Triclinic Au2CdZn3AlGaS8 from first principles

This crystal was derived from Ag2CdZn3Ga2S8 (P1) by replacing 50% of the Ga by Al in an ordered pattern, then replacing Ag by Au.

We optimised the atoms and lattice with plane-wave PBEsol in our DFT code. We then ran the hybrid HSE06 (VASP) and PBEsol+U (VASP; U = 5 eV on Zn d) on the result.

Computing times, on virtual CPUs of a shared AMD EPYC server
Method | k-points | One run
PBEsol (our DFT code) | 4×4×4 | 92 s on 1 CPU
PBEsol+U (VASP) | 4×4×4 | not given
TM (VASP) | 4×4×4 | not given
r2SCAN (our DFT code) | 4×4×4 | 68 s on 1 CPU
HSE06 (VASP) | 2×2×2 | not given
DD-RSH-CAM (our DFT code) | 2×2×2 | 87 s on 1 CPU
One run is the wall time to compute the 16-atom cell from scratch, at fixed geometry with those k-points, plus any analysis of its bands, orbitals and charges, which differs between methods. One run of DD-RSH-CAM (our DFT code) leaves out the run for its permittivity.

The formation energy's elemental references include the S8 molecule.

Property | Method and value
Band gap (eV) | PBEsol gives 1.15, HSE06 gives 2.38, PBEsol+U gives 1.25
Formation energy (eV/atom) | PBEsol gives −0.636
Volume per atom (Å³) | PBEsol gives 20.51
Bulk modulus (GPa) | PBEsol gives 74

In PBEsol the gap is direct; the valence edge is mainly S p and Au d. Local-orbital BLYP+D3 in the program SIESTA disagrees on the formation energy, giving −0.988 eV/atom. The machine-learned potential MACE-MPA-0 disagrees on the bulk modulus, giving 47 GPa.

At 0 K, PBEsol finds a vibration that is very soft or unstable, though r2SCAN in our DFT code finds no imaginary vibration at the zone centre.

The crystal is triclinic, P1 (No. 1), with a = 6.383 Å, b = 6.621 Å, c = 7.766 Å, α = 90.1°, β = 90.1°, γ = 90.1°. Its sites are S (0.651, 0.971, 0.501), (0.644, 0.507, 0.231), (0.606, 0.495, 0.753), (0.607, 0.011, 0.000), (0.154, 0.344, 0.013), (0.142, 0.858, 0.743), (0.144, 0.825, 0.261), (0.115, 0.319, 0.486); Zn (0.505, 0.832, 0.751), (0.510, 0.836, 0.249), (0.008, 0.499, 0.247); Al (0.507, 0.343, 0.000); Ga (0.012, 0.991, 0.496); Au (0.982, 0.998, 0.017), (0.492, 0.301, 0.461); Cd (0.998, 0.505, 0.753).